Relaxed structures: C6NH6Br3

Biaxial strain was applied to C6NH6Br3 in the (001) plane. Positive strain is tensile. The atoms and the rest of the lattice relaxed, so that the only stress is the imposed one.

C6NH6Br3 (P21/m), -1% biaxial strain in the (001) plane, relaxed in r2SCAN+D3(BJ) (VASP):
{"group": "P2_1/m", "cell": {"a": 8.208, "b": 6.431, "c": 8.542, "beta": 106.35}, "sites": [["Br", "2e", 0.0838, 0.75, 0.215], ["Br", "2e", 0.2928, 0.75, 0.9409], ["Br", "2e", 0.4365, 0.25, 0.3271], ["C", "2e", 0.0005, 0.75, 0.5192], ["C", "2e", 0.0632, 0.25, 0.6495], ["C", "2e", 0.1104, 0.25, 0.3843], ["C", "2e", 0.2378, 0.25, 0.7208], ["C", "2e", 0.2842, 0.25, 0.4581], ["C", "2e", 0.3505, 0.25, 0.6266], ["H", "2e", 0.0595, 0.25, 0.2528], ["H", "2e", 0.1363, 0.75, 0.5766], ["H", "2e", 0.437, 0.25, 0.9357], ["H", "2e", 0.4862, 0.25, 0.6842], ["H", "4f", 0.2661, 0.1166, 0.9458], ["N", "2e", 0.3037, 0.25, 0.8975]]}

C6NH6Br3 (P21/m), -1% biaxial strain in the (001) plane, relaxed in rev-vdW-DF2 (Quantum ESPRESSO):
{"group": "P2_1/m", "cell": {"a": 8.164, "b": 6.445, "c": 8.635, "beta": 105.16}, "sites": [["Br", "2e", 0.0778, 0.75, 0.2223], ["Br", "2e", 0.2857, 0.75, 0.9487], ["Br", "2e", 0.4416, 0.25, 0.3064], ["C", "2e", 0.0041, 0.25, 0.472], ["C", "2e", 0.0692, 0.25, 0.6381], ["C", "2e", 0.1146, 0.25, 0.3729], ["C", "2e", 0.2446, 0.25, 0.7045], ["C", "2e", 0.2892, 0.25, 0.4416], ["C", "2e", 0.3567, 0.25, 0.6074], ["H", "2e", 0.0623, 0.25, 0.2424], ["H", "2e", 0.1335, 0.75, 0.5818], ["H", "2e", 0.4471, 0.25, 0.9149], ["H", "2e", 0.4941, 0.25, 0.6612], ["H", "4f", 0.2736, 0.1147, 0.9287], ["N", "2e", 0.3118, 0.25, 0.8784]]}

C6NH6Br3 (P21/m), -2% biaxial strain in the (001) plane, relaxed in r2SCAN+D3(BJ) (VASP):
{"group": "P2_1/m", "cell": {"a": 8.124, "b": 6.366, "c": 8.631, "beta": 105.73}, "sites": [["Br", "2e", 0.084, 0.75, 0.2162], ["Br", "2e", 0.2907, 0.75, 0.9414], ["Br", "2e", 0.4345, 0.25, 0.3197], ["C", "2e", 0.003, 0.75, 0.5195], ["C", "2e", 0.0625, 0.25, 0.6467], ["C", "2e", 0.1077, 0.25, 0.3828], ["C", "2e", 0.2385, 0.25, 0.7143], ["C", "2e", 0.283, 0.25, 0.4529], ["C", "2e", 0.351, 0.25, 0.6188], ["H", "2e", 0.0557, 0.25, 0.2534], ["H", "2e", 0.14, 0.75, 0.5738], ["H", "2e", 0.4398, 0.25, 0.9249], ["H", "2e", 0.4878, 0.25, 0.6735], ["H", "4f", 0.2681, 0.1151, 0.9368], ["N", "2e", 0.3058, 0.25, 0.8883]]}

C6NH6Br3 (P21/m), -2% biaxial strain in the (001) plane, relaxed in rev-vdW-DF2 (Quantum ESPRESSO):
{"group": "P2_1/m", "cell": {"a": 8.081, "b": 6.38, "c": 8.732, "beta": 104.41}, "sites": [["Br", "2e", 0.0751, 0.75, 0.222], ["Br", "2e", 0.2824, 0.75, 0.9487], ["Br", "2e", 0.4397, 0.25, 0.2978], ["C", "2e", 0.0033, 0.25, 0.473], ["C", "2e", 0.0708, 0.25, 0.6362], ["C", "2e", 0.1128, 0.25, 0.372], ["C", "2e", 0.2476, 0.25, 0.6978], ["C", "2e", 0.2889, 0.25, 0.436], ["C", "2e", 0.3588, 0.25, 0.5988], ["H", "2e", 0.0587, 0.25, 0.2439], ["H", "2e", 0.1355, 0.75, 0.5769], ["H", "2e", 0.4528, 0.25, 0.903], ["H", "2e", 0.4975, 0.25, 0.6487], ["H", "4f", 0.2786, 0.1133, 0.9195], ["N", "2e", 0.3168, 0.25, 0.8688]]}

C6NH6Br3 (P21/m), -3% biaxial strain in the (001) plane, relaxed in r2SCAN+D3(BJ) (VASP):
{"group": "P2_1/m", "cell": {"a": 8.042, "b": 6.301, "c": 8.765, "beta": 104.15}, "sites": [["Br", "2e", 0.0703, 0.75, 0.2176], ["Br", "2e", 0.2823, 0.75, 0.9455], ["Br", "2e", 0.4325, 0.25, 0.2959], ["C", "2e", 0.0021, 0.25, 0.4782], ["C", "2e", 0.0721, 0.25, 0.6395], ["C", "2e", 0.1091, 0.25, 0.3755], ["C", "2e", 0.2493, 0.25, 0.6974], ["C", "2e", 0.2856, 0.25, 0.4357], ["C", "2e", 0.3582, 0.25, 0.5966], ["H", "2e", 0.0535, 0.25, 0.2499], ["H", "2e", 0.1359, 0.75, 0.5684], ["H", "2e", 0.4551, 0.25, 0.8978], ["H", "2e", 0.496, 0.25, 0.6435], ["H", "4f", 0.2839, 0.1139, 0.9166], ["N", "2e", 0.3211, 0.25, 0.8663]]}

C6NH6Br3 (P21/m), -3% biaxial strain in the (001) plane, relaxed in rev-vdW-DF2 (Quantum ESPRESSO):
{"group": "P2_1/m", "cell": {"a": 8.0, "b": 6.315, "c": 8.761, "beta": 103.36}, "sites": [["Br", "2e", 0.0575, 0.75, 0.2298], ["Br", "2e", 0.2658, 0.75, 0.9546], ["Br", "2e", 0.4615, 0.25, 0.2838], ["C", "2e", 0.0226, 0.25, 0.4654], ["C", "2e", 0.0899, 0.25, 0.6271], ["C", "2e", 0.1332, 0.25, 0.3635], ["C", "2e", 0.2676, 0.25, 0.6861], ["C", "2e", 0.3102, 0.25, 0.4249], ["C", "2e", 0.38, 0.25, 0.5859], ["H", "2e", 0.0795, 0.25, 0.2365], ["H", "2e", 0.1169, 0.75, 0.5823], ["H", "2e", 0.4725, 0.25, 0.8894], ["H", "2e", 0.4805, 0.75, 0.3664], ["H", "4f", 0.2954, 0.1124, 0.9066], ["N", "2e", 0.3357, 0.25, 0.8556]]}

C6NH6Br3 (P21/m), -3% biaxial strain in the (001) plane, other dimensions held, relaxed in r2SCAN+D3(BJ) (VASP):
{"group": "P2_1/m", "cell": {"a": 8.043, "b": 6.301, "c": 8.464, "beta": 106.1}, "sites": [["Br", "2e", 0.0975, 0.75, 0.2134], ["Br", "2e", 0.2966, 0.75, 0.9348], ["Br", "2e", 0.4387, 0.25, 0.3295], ["C", "2e", 0.0095, 0.75, 0.5192], ["C", "2e", 0.0535, 0.25, 0.6506], ["C", "2e", 0.1054, 0.25, 0.3849], ["C", "2e", 0.2309, 0.25, 0.724], ["C", "2e", 0.282, 0.25, 0.4606], ["C", "2e", 0.3476, 0.25, 0.6305], ["H", "2e", 0.0555, 0.25, 0.2524], ["H", "2e", 0.1476, 0.75, 0.5779], ["H", "2e", 0.4306, 0.25, 0.9416], ["H", "2e", 0.4855, 0.25, 0.6895], ["H", "4f", 0.256, 0.1136, 0.9499], ["N", "2e", 0.295, 0.25, 0.902]]}

C6NH6Br3 (P21/m), -3% biaxial strain in the (001) plane, other dimensions held, relaxed in rev-vdW-DF2 (Quantum ESPRESSO):
{"group": "P2_1/m", "cell": {"a": 8.0, "b": 6.315, "c": 8.55, "beta": 105.43}, "sites": [["Br", "2e", 0.0809, 0.75, 0.2262], ["Br", "2e", 0.2783, 0.75, 0.9495], ["Br", "2e", 0.448, 0.25, 0.2996], ["C", "2e", 0.0017, 0.25, 0.4647], ["C", "2e", 0.0682, 0.25, 0.6326], ["C", "2e", 0.1149, 0.25, 0.3657], ["C", "2e", 0.2471, 0.25, 0.7006], ["C", "2e", 0.2931, 0.25, 0.4361], ["C", "2e", 0.3621, 0.25, 0.6036], ["H", "2e", 0.062, 0.25, 0.2337], ["H", "2e", 0.1389, 0.75, 0.5902], ["H", "2e", 0.4526, 0.25, 0.9142], ["H", "2e", 0.4976, 0.75, 0.3413], ["H", "4f", 0.2749, 0.112, 0.9267], ["N", "2e", 0.3144, 0.25, 0.8763]]}
